Relaxed structures: Ga3AlO6

In Ga3AlO6, every Al atom was replaced by Sc, In, Gd or Lu. Each began in the structure of Ga3AlO6, and the atoms and the lattice relaxed within its symmetry.

Ga3ScO6 (Cm), held on the lattice of Ga3AlO6, relaxed in PBEsol (VASP):
{"group": "Cm", "cell": {"a": 12.148, "b": 3.006, "c": 5.775, "beta": 103.97}, "sites": [["Ga", "2a", 0.0924, 0, 0.7919], ["Ga", "2a", 0.3431, 0, 0.6902], ["Ga", "2a", 0.3997, 0.5, 0.2011], ["O", "2a", 0.0054, 0.5, 0.7567], ["O", "2a", 0.1734, 0, 0.5657], ["O", "2a", 0.1786, 0, 0.0955], ["O", "2a", 0.3302, 0.5, 0.8878], ["O", "2a", 0.3336, 0.5, 0.4533], ["O", "2a", 0.4875, 0, 0.2495], ["Sc", "2a", 0.1561, 0.5, 0.3083]]}
